Relaxed structures: AsTe

In AsTe, every As atom was replaced by Zn, Sb or Bi. Each began in the structure of AsTe, and the atoms and the lattice relaxed within its symmetry.

AsTe (Fm-3m), unstable to distortion according to a learned potential, relaxed in r2SCAN (VASP):
{"group": "Fm-3m", "cell": {"a": 5.902}, "sites": [["As", "4a", 0, 0, 0], ["Te", "4b", 0, 0, 0.5]]}

AsTe (Fm-3m), unstable to distortion according to a learned potential, relaxed in vdW-DF3-opt2 (Quantum ESPRESSO):
{"group": "Fm-3m", "cell": {"a": 5.918}, "sites": [["As", "4a", 0, 0, 0], ["Te", "4b", 0, 0, 0.5]]}

AsTe (Fm-3m), unstable to distortion according to a learned potential, relaxed in SCAN (VASP):
{"group": "Fm-3m", "cell": {"a": 5.856}, "sites": [["As", "4a", 0, 0, 0], ["Te", "4b", 0, 0, 0.5]]}

AsTe (Fm-3m), unstable to distortion according to a learned potential, relaxed in HSE06 (VASP):
{"group": "Fm-3m", "cell": {"a": 5.849}, "sites": [["As", "4a", 0, 0, 0], ["Te", "4b", 0, 0, 0.5]]}

AsTe (Fm-3m), unstable to distortion according to a learned potential, relaxed in AM05 (SIESTA):
{"group": "Fm-3m", "cell": {"a": 5.901}, "sites": [["As", "4a", 0, 0, 0], ["Te", "4b", 0, 0, 0.5]]}

ZnTe (Fm-3m), unstable to distortion according to a learned potential, relaxed in vdW-DF3-opt2 (Quantum ESPRESSO):
{"group": "Fm-3m", "cell": {"a": 5.715}, "sites": [["Te", "4b", 0, 0, 0.5], ["Zn", "4a", 0, 0, 0]]}

ZnTe (Fm-3m), unstable to distortion according to a learned potential, relaxed in SCAN (VASP):
{"group": "Fm-3m", "cell": {"a": 5.683}, "sites": [["Te", "4b", 0, 0, 0.5], ["Zn", "4a", 0, 0, 0]]}

ZnTe (Fm-3m), unstable to distortion according to a learned potential, relaxed in HSE06 (VASP):
{"group": "Fm-3m", "cell": {"a": 5.736}, "sites": [["Te", "4b", 0, 0, 0.5], ["Zn", "4a", 0, 0, 0]]}

ZnTe (Fm-3m), unstable to distortion according to a learned potential, relaxed in AM05 (SIESTA):
{"group": "Fm-3m", "cell": {"a": 5.681}, "sites": [["Te", "4b", 0, 0, 0.5], ["Zn", "4a", 0, 0, 0]]}

SbTe (Fm-3m), unstable to distortion according to a learned potential, relaxed in r2SCAN (VASP):
{"group": "Fm-3m", "cell": {"a": 6.299}, "sites": [["Sb", "4a", 0, 0, 0], ["Te", "4b", 0, 0, 0.5]]}

SbTe (Fm-3m), unstable to distortion according to a learned potential, relaxed in vdW-DF3-opt2 (Quantum ESPRESSO):
{"group": "Fm-3m", "cell": {"a": 6.294}, "sites": [["Sb", "4a", 0, 0, 0], ["Te", "4b", 0, 0, 0.5]]}

SbTe (Fm-3m), unstable to distortion according to a learned potential, relaxed in SCAN (VASP):
{"group": "Fm-3m", "cell": {"a": 6.256}, "sites": [["Sb", "4a", 0, 0, 0], ["Te", "4b", 0, 0, 0.5]]}

SbTe (Fm-3m), unstable to distortion according to a learned potential, relaxed in HSE06 (VASP):
{"group": "Fm-3m", "cell": {"a": 6.246}, "sites": [["Sb", "4a", 0, 0, 0], ["Te", "4b", 0, 0, 0.5]]}

SbTe (Fm-3m), unstable to distortion according to a learned potential, relaxed in AM05 (SIESTA):
{"group": "Fm-3m", "cell": {"a": 6.276}, "sites": [["Sb", "4a", 0, 0, 0], ["Te", "4b", 0, 0, 0.5]]}

BiTe (Fm-3m), relaxed in r2SCAN (VASP):
{"group": "Fm-3m", "cell": {"a": 6.468}, "sites": [["Bi", "4a", 0, 0, 0], ["Te", "4b", 0, 0, 0.5]]}

BiTe (Fm-3m), relaxed in vdW-DF3-opt2 (Quantum ESPRESSO):
{"group": "Fm-3m", "cell": {"a": 6.449}, "sites": [["Bi", "4a", 0, 0, 0], ["Te", "4b", 0, 0, 0.5]]}

BiTe (Fm-3m), relaxed in SCAN (VASP):
{"group": "Fm-3m", "cell": {"a": 6.424}, "sites": [["Bi", "4a", 0, 0, 0], ["Te", "4b", 0, 0, 0.5]]}

BiTe (Fm-3m), relaxed in HSE06 (VASP):
{"group": "Fm-3m", "cell": {"a": 6.422}, "sites": [["Bi", "4a", 0, 0, 0], ["Te", "4b", 0, 0, 0.5]]}

BiTe (Fm-3m), relaxed in AM05 (SIESTA):
{"group": "Fm-3m", "cell": {"a": 6.434}, "sites": [["Bi", "4a", 0, 0, 0], ["Te", "4b", 0, 0, 0.5]]}

SbTe (Fm-3m), held on the lattice of AsTe, relaxed in r2SCAN (VASP):
{"group": "Fm-3m", "cell": {"a": 5.902}, "sites": [["Sb", "4a", 0, 0, 0], ["Te", "4b", 0, 0, 0.5]]}

SbTe (Fm-3m), held on the lattice of AsTe, relaxed in PBEsol (GPAW):
{"group": "Fm-3m", "cell": {"a": 5.841}, "sites": [["Sb", "4a", 0, 0, 0], ["Te", "4b", 0, 0, 0.5]]}

SbTe (Fm-3m), held on the lattice of AsTe, relaxed in vdW-DF3-opt2 (Quantum ESPRESSO):
{"group": "Fm-3m", "cell": {"a": 5.918}, "sites": [["Sb", "4a", 0, 0, 0], ["Te", "4b", 0, 0, 0.5]]}

SbTe (Fm-3m), held on the lattice of AsTe, relaxed in SCAN (VASP):
{"group": "Fm-3m", "cell": {"a": 5.856}, "sites": [["Sb", "4a", 0, 0, 0], ["Te", "4b", 0, 0, 0.5]]}

SbTe (Fm-3m), held on the lattice of AsTe, relaxed in HSE06 (VASP):
{"group": "Fm-3m", "cell": {"a": 5.849}, "sites": [["Sb", "4a", 0, 0, 0], ["Te", "4b", 0, 0, 0.5]]}

SbTe (Fm-3m), held on the lattice of AsTe, relaxed in AM05 (SIESTA):
{"group": "Fm-3m", "cell": {"a": 5.901}, "sites": [["Sb", "4a", 0, 0, 0], ["Te", "4b", 0, 0, 0.5]]}
